Relaxed structures: CaLaPd5P2

In CaLaPd5P2, one La atom in 4 was replaced by Sr, Y or Zr. All runs used one cell of 36 atoms, in which the atoms and the lattice relaxed.

CaLaPd5P2 (P4/mmm), relaxed in HISS:
{"group": "P4/mmm", "cell": {"a": 4.243, "c": 8.636}, "sites": [["Ca", "1a", 0, 0, 0], ["La", "1b", 0, 0, 0.5], ["P", "2h", 0.5, 0.5, 0.3682], ["Pd", "1c", 0.5, 0.5, 0], ["Pd", "4i", 0, 0.5, 0.2352]]}

Sr substituting for La in CaLaPd5P2 (P4/mmm), 1 in 4, relaxed in r2SCAN:
{"group": "I4/mmm", "cell": {"a": 8.449, "c": 17.44}, "sites": [["Ca", "4d", 0, 0.5, 0.25], ["Ca", "4e", 0, 0, 0.2495], ["La", "2b", 0, 0, 0.5], ["La", "4c", 0, 0.5, 0], ["P", "16m", 0.2498, 0.2498, 0.4341], ["Pd", "8f", 0.25, 0.25, 0.25], ["Pd", "16n", 0, 0.2499, 0.3661], ["Pd", "16n", 0, 0.2506, 0.1339], ["Sr", "2a", 0, 0, 0]]}

Sr substituting for La in CaLaPd5P2 (P4/mmm), 1 in 4, relaxed in PBEsol:
{"group": "I4/mmm", "cell": {"a": 8.355, "c": 17.322}, "sites": [["Ca", "4d", 0, 0.5, 0.25], ["Ca", "4e", 0, 0, 0.2496], ["La", "2b", 0, 0, 0.5], ["La", "4c", 0, 0.5, 0], ["P", "16m", 0.2498, 0.2498, 0.4338], ["Pd", "8f", 0.25, 0.25, 0.25], ["Pd", "16n", 0, 0.25, 0.366], ["Pd", "16n", 0, 0.2505, 0.134], ["Sr", "2a", 0, 0, 0]]}

Sr substituting for La in CaLaPd5P2 (P4/mmm), 1 in 4, relaxed in HSE06:
{"group": "I4/mmm", "cell": {"a": 8.467, "c": 17.351}, "sites": [["Ca", "4d", 0, 0.5, 0.25], ["Ca", "4e", 0, 0, 0.2495], ["La", "2b", 0, 0, 0.5], ["La", "4c", 0, 0.5, 0], ["P", "16m", 0.2496, 0.2496, 0.4343], ["Pd", "8f", 0.25, 0.25, 0.25], ["Pd", "16n", 0, 0.2501, 0.3672], ["Pd", "16n", 0, 0.2506, 0.1328], ["Sr", "2a", 0, 0, 0]]}

Y substituting for La in CaLaPd5P2 (P4/mmm), 1 in 4, relaxed in r2SCAN:
{"group": "I4/mmm", "cell": {"a": 8.414, "c": 17.46}, "sites": [["Ca", "4d", 0, 0.5, 0.25], ["Ca", "4e", 0, 0, 0.2504], ["La", "2b", 0, 0, 0.5], ["La", "4c", 0, 0.5, 0], ["P", "16m", 0.2485, 0.2485, 0.0655], ["Pd", "8f", 0.25, 0.25, 0.25], ["Pd", "16n", 0, 0.2464, 0.1322], ["Pd", "16n", 0, 0.2505, 0.3666], ["Y", "2a", 0, 0, 0]]}

Y substituting for La in CaLaPd5P2 (P4/mmm), 1 in 4, relaxed in PBEsol:
{"group": "I4/mmm", "cell": {"a": 8.323, "c": 17.345}, "sites": [["Ca", "4d", 0, 0.5, 0.25], ["Ca", "4e", 0, 0, 0.2503], ["La", "2b", 0, 0, 0.5], ["La", "4c", 0, 0.5, 0], ["P", "16m", 0.2489, 0.2489, 0.0658], ["Pd", "8f", 0.25, 0.25, 0.25], ["Pd", "16n", 0, 0.2469, 0.1324], ["Pd", "16n", 0, 0.2504, 0.3665], ["Y", "2a", 0, 0, 0]]}

Y substituting for La in CaLaPd5P2 (P4/mmm), 1 in 4, relaxed in HSE06:
{"group": "I4/mmm", "cell": {"a": 8.438, "c": 17.355}, "sites": [["Ca", "4d", 0, 0.5, 0.25], ["Ca", "4e", 0, 0, 0.2503], ["La", "2b", 0, 0, 0.5], ["La", "4c", 0, 0.5, 0], ["P", "16m", 0.2488, 0.2488, 0.0655], ["Pd", "8f", 0.25, 0.25, 0.25], ["Pd", "16n", 0, 0.2463, 0.1311], ["Pd", "16n", 0, 0.2505, 0.3677], ["Y", "2a", 0, 0, 0]]}

Zr substituting for La in CaLaPd5P2 (P4/mmm), 1 in 4, relaxed in r2SCAN:
{"group": "I4/mmm", "cell": {"a": 8.391, "c": 17.443}, "sites": [["Ca", "4d", 0, 0.5, 0.25], ["Ca", "4e", 0, 0, 0.2506], ["La", "2b", 0, 0, 0.5], ["La", "4c", 0, 0.5, 0], ["P", "16m", 0.2474, 0.2474, 0.0652], ["Pd", "8f", 0.25, 0.25, 0.25], ["Pd", "16n", 0, 0.2432, 0.1306], ["Pd", "16n", 0, 0.2508, 0.3669], ["Zr", "2a", 0, 0, 0]]}

Zr substituting for La in CaLaPd5P2 (P4/mmm), 1 in 4, relaxed in PBEsol:
{"group": "I4/mmm", "cell": {"a": 8.29, "c": 17.361}, "sites": [["Ca", "4d", 0, 0.5, 0.25], ["Ca", "4e", 0, 0, 0.2506], ["La", "2b", 0, 0, 0.5], ["La", "4c", 0, 0.5, 0], ["P", "16m", 0.2477, 0.2477, 0.0654], ["Pd", "8f", 0.25, 0.25, 0.25], ["Pd", "16n", 0, 0.2442, 0.1311], ["Pd", "16n", 0, 0.2507, 0.3667], ["Zr", "2a", 0, 0, 0]]}

Zr substituting for La in CaLaPd5P2 (P4/mmm), 1 in 4, relaxed in HISS:
{"group": "I4/mmm", "cell": {"a": 8.427, "c": 17.25}, "sites": [["Ca", "4d", 0, 0.5, 0.25], ["Ca", "4e", 0, 0, 0.2506], ["La", "2b", 0, 0, 0.5], ["La", "4c", 0, 0.5, 0], ["P", "16m", 0.2476, 0.2476, 0.0651], ["Pd", "8f", 0.25, 0.25, 0.25], ["Pd", "16n", 0, 0.2421, 0.1288], ["Pd", "16n", 0, 0.251, 0.3681], ["Zr", "2a", 0, 0, 0]]}

Zr substituting for La in CaLaPd5P2 (P4/mmm), 1 in 4, relaxed in HSE06:
{"group": "I4/mmm", "cell": {"a": 8.419, "c": 17.321}, "sites": [["Ca", "4d", 0, 0.5, 0.25], ["Ca", "4e", 0, 0, 0.2505], ["La", "2b", 0, 0, 0.5], ["La", "4c", 0, 0.5, 0], ["P", "16m", 0.2477, 0.2477, 0.0654], ["Pd", "8f", 0.25, 0.25, 0.25], ["Pd", "16n", 0, 0.2426, 0.1293], ["Pd", "16n", 0, 0.2509, 0.3679], ["Zr", "2a", 0, 0, 0]]}
